Relaxed structures: Ta4Al2CN

In Ta4Al2CN, every Ta atom was replaced by Ti, Nb or Mo. Each began in the structure of Ta4Al2CN, and the atoms and the lattice relaxed within its symmetry.

Ti4Al2CN (P-31m), relaxed in r2SCAN (VASP):
{"group": "P-31m", "cell": {"a": 5.238, "c": 13.601}, "sites": [["Al", "6k", 0, 0.3332, 0.2507], ["C", "1b", 0, 0, 0.5], ["C", "2c", "1/3", "2/3", 0], ["N", "1a", 0, 0, 0], ["N", "2d", "1/3", "2/3", 0.5], ["Ti", "6k", 0, 0.3309, 0.915], ["Ti", "6k", 0, 0.3356, 0.5846]]}

Ti4Al2CN (P-31m), relaxed in PBEsol (GPAW):
{"group": "P-31m", "cell": {"a": 5.214, "c": 13.533}, "sites": [["Al", "6k", 0, 0.3332, 0.2507], ["C", "1b", 0, 0, 0.5], ["C", "2c", "1/3", "2/3", 0], ["N", "1a", 0, 0, 0], ["N", "2d", "1/3", "2/3", 0.5], ["Ti", "6k", 0, 0.3307, 0.9155], ["Ti", "6k", 0, 0.3359, 0.5839]]}

Nb4Al2CN (P-31m), relaxed in PBEsol (GPAW):
{"group": "P-31m", "cell": {"a": 5.318, "c": 13.81}, "sites": [["Al", "6k", 0, 0.3334, 0.2502], ["C", "1b", 0, 0, 0.5], ["C", "2c", "1/3", "2/3", 0], ["N", "1a", 0, 0, 0], ["N", "2d", "1/3", "2/3", 0.5], ["Nb", "6k", 0, 0.3317, 0.9112], ["Nb", "6k", 0, 0.3349, 0.5888]]}

Mo4Al2CN (P-31m), relaxed in PBEsol (GPAW):
{"group": "P-31m", "cell": {"a": 5.104, "c": 13.69}, "sites": [["Al", "6k", 0, 0.3332, 0.2493], ["C", "1b", 0, 0, 0.5], ["C", "2c", "1/3", "2/3", 0], ["Mo", "6k", 0, 0.3323, 0.91], ["Mo", "6k", 0, 0.3338, 0.5911], ["N", "1a", 0, 0, 0], ["N", "2d", "1/3", "2/3", 0.5]]}

Mo4Al2CN (P-31m), held on the lattice of Ta4Al2CN, relaxed in r2SCAN (VASP):
{"group": "P-31m", "cell": {"a": 5.234, "c": 14.178}, "sites": [["Al", "6k", 0, 0.3331, 0.2491], ["C", "1b", 0, 0, 0.5], ["C", "2c", "1/3", "2/3", 0], ["Mo", "6k", 0, 0.3327, 0.5898], ["Mo", "6k", 0, 0.3331, 0.9125], ["N", "1a", 0, 0, 0], ["N", "2d", "1/3", "2/3", 0.5]]}

Mo4Al2CN (P-31m), held on the lattice of Ta4Al2CN, relaxed in PBEsol (GPAW):
{"group": "P-31m", "cell": {"a": 5.271, "c": 13.917}, "sites": [["Al", "6k", 0, 0.3333, 0.2502], ["C", "1b", 0, 0, 0.5], ["C", "2c", "1/3", "2/3", 0], ["Mo", "6k", 0, 0.3327, 0.9146], ["Mo", "6k", 0, 0.3336, 0.5854], ["N", "1a", 0, 0, 0], ["N", "2d", "1/3", "2/3", 0.5]]}
